Relaxed structures: Mo7Ag

One point defect at a time was put into Mo7Ag: Mo vacancy (site 1 of 3); Mo vacancy (site 2 of 3); Mo-on-Ag antisite. The perfect cell has 32 atoms. Its lattice was held, and the atoms relaxed.

Mo7Ag (P4/mmm), relaxed in PBEsol:
{"group": "P4/mmm", "cell": {"a": 6.257, "c": 3.171}, "sites": [["Ag", "1b", 0, 0, 0.5], ["Mo", "1d", 0.5, 0.5, 0.5], ["Mo", "2e", 0, 0.5, 0.5], ["Mo", "4j", 0.2583, 0.2583, 0]]}

Mo7Ag (P4/mmm), relaxed in r2SCAN+rVV10:
{"group": "P4/mmm", "cell": {"a": 6.283, "c": 3.185}, "sites": [["Ag", "1b", 0, 0, 0.5], ["Mo", "1d", 0.5, 0.5, 0.5], ["Mo", "2e", 0, 0.5, 0.5], ["Mo", "4j", 0.2582, 0.2582, 0]]}

A neutral Mo vacancy (site 2 of 3) in Mo7Ag (P4/mmm), 32-atom cell, relaxed in r2SCAN:
{"group": "I4/mmm", "cell": {"a": 8.91, "c": 12.769}, "sites": [["Ag", "4c", 0, 0.5, 0], ["Ag", "4d", 0, 0.5, 0.25], ["Mo", "2a", 0, 0, 0], ["Mo", "4e", 0, 0, 0.2479], ["Mo", "8f", 0.25, 0.25, 0.25], ["Mo", "8h", 0.2491, 0.2491, 0], ["Mo", "16n", 0, 0.2335, 0.3783], ["Mo", "16n", 0, 0.2428, 0.1265]]}

A neutral Mo vacancy (site 2 of 3) in Mo7Ag (P4/mmm), 32-atom cell, relaxed in PBEsol:
{"group": "I4/mmm", "cell": {"a": 8.849, "c": 12.685}, "sites": [["Ag", "4c", 0, 0.5, 0], ["Ag", "4d", 0, 0.5, 0.25], ["Mo", "2a", 0, 0, 0], ["Mo", "4e", 0, 0, 0.2485], ["Mo", "8f", 0.25, 0.25, 0.25], ["Mo", "8h", 0.25, 0.25, 0.5], ["Mo", "16n", 0, 0.2343, 0.3779], ["Mo", "16n", 0, 0.2424, 0.1262]]}

A neutral Mo vacancy (site 2 of 3) in Mo7Ag (P4/mmm), 32-atom cell, relaxed in r2SCAN+rVV10:
{"group": "I4/mmm", "cell": {"a": 8.885, "c": 12.74}, "sites": [["Ag", "4c", 0, 0.5, 0], ["Ag", "4d", 0, 0.5, 0.25], ["Mo", "2a", 0, 0, 0], ["Mo", "4e", 0, 0, 0.2477], ["Mo", "8f", 0.25, 0.25, 0.25], ["Mo", "8h", 0.2491, 0.2491, 0], ["Mo", "16n", 0, 0.2336, 0.3785], ["Mo", "16n", 0, 0.2431, 0.1265]]}
